Relaxed structures: CsK3Au2As2

In CsK3Au2As2, every As atom was replaced by P, Sb or Bi. Each began in the structure of CsK3Au2As2, and the atoms and the lattice relaxed within its symmetry.

CsK3Au2As2 (Pm), relaxed in PBEsol:
{"group": "Pm", "cell": {"a": 6.216, "b": 6.282, "c": 6.544, "beta": 106.8}, "sites": [["As", "1a", 0.2429, 0, 0.5552], ["As", "1b", 0.7168, 0.5, 0.0893], ["Au", "2c", 0.4712, 0.2529, 0.8244], ["Cs", "1a", 0.0119, 0, 0.9961], ["K", "1a", 0.6605, 0, 0.3279], ["K", "1b", 0.2949, 0.5, 0.3244], ["K", "1b", 0.9429, 0.5, 0.6594]]}

CsK3Au2P2 (Pm), relaxed in PBEsol:
{"group": "Pm", "cell": {"a": 6.148, "b": 6.218, "c": 6.356, "beta": 106.93}, "sites": [["Au", "2c", 0.472, 0.2525, 0.8243], ["Cs", "1a", 0.0131, 0, 0.0041], ["K", "1a", 0.6634, 0, 0.339], ["K", "1b", 0.2911, 0.5, 0.3141], ["K", "1b", 0.9404, 0.5, 0.6512], ["P", "1a", 0.2509, 0, 0.5664], ["P", "1b", 0.7093, 0.5, 0.0777]]}

CsK3Au2Sb2 (Pm), relaxed in PBEsol:
{"group": "Pm", "cell": {"a": 6.374, "b": 6.6, "c": 6.962, "beta": 108.02}, "sites": [["Au", "2c", 0.468, 0.258, 0.824], ["Cs", "1a", 0.0029, 0, 0.9782], ["K", "1a", 0.653, 0, 0.3018], ["K", "1b", 0.305, 0.5, 0.3483], ["K", "1b", 0.9519, 0.5, 0.6743], ["Sb", "1a", 0.2405, 0, 0.5472], ["Sb", "1b", 0.7228, 0.5, 0.1034]]}

CsK3Au2Bi2 (Pm), relaxed in PBEsol:
{"group": "Pm", "cell": {"a": 6.463, "b": 6.757, "c": 7.05, "beta": 108.89}, "sites": [["Au", "2c", 0.466, 0.2603, 0.8246], ["Bi", "1a", 0.2324, 0, 0.5391], ["Bi", "1b", 0.7336, 0.5, 0.1134], ["Cs", "1a", 0.99, 0, 0.9659], ["K", "1a", 0.6411, 0, 0.2889], ["K", "1b", 0.3183, 0.5, 0.3595], ["K", "1b", 0.9647, 0.5, 0.6851]]}

CsK3Au2Sb2 (Pm), held on the lattice of CsK3Au2As2, relaxed in r2SCAN:
{"group": "Pm", "cell": {"a": 6.234, "b": 6.42, "c": 6.63, "beta": 107.23}, "sites": [["Au", "2c", 0.4666, 0.2615, 0.8258], ["Cs", "1a", 0.9961, 0, 0.9733], ["K", "1a", 0.6529, 0, 0.3072], ["K", "1b", 0.3083, 0.5, 0.3401], ["K", "1b", 0.9508, 0.5, 0.6729], ["Sb", "1a", 0.2327, 0, 0.5382], ["Sb", "1b", 0.7381, 0.5, 0.1179]]}

CsK3Au2Sb2 (Pm), held on the lattice of CsK3Au2As2, relaxed in PBEsol:
{"group": "Pm", "cell": {"a": 6.216, "b": 6.283, "c": 6.544, "beta": 106.81}, "sites": [["Au", "2c", 0.4677, 0.2584, 0.8268], ["Cs", "1a", 0.9966, 0, 0.9765], ["K", "1a", 0.6504, 0, 0.3149], ["K", "1b", 0.3103, 0.5, 0.3336], ["K", "1b", 0.9522, 0.5, 0.6699], ["Sb", "1a", 0.2237, 0, 0.536], ["Sb", "1b", 0.7435, 0.5, 0.1166]]}
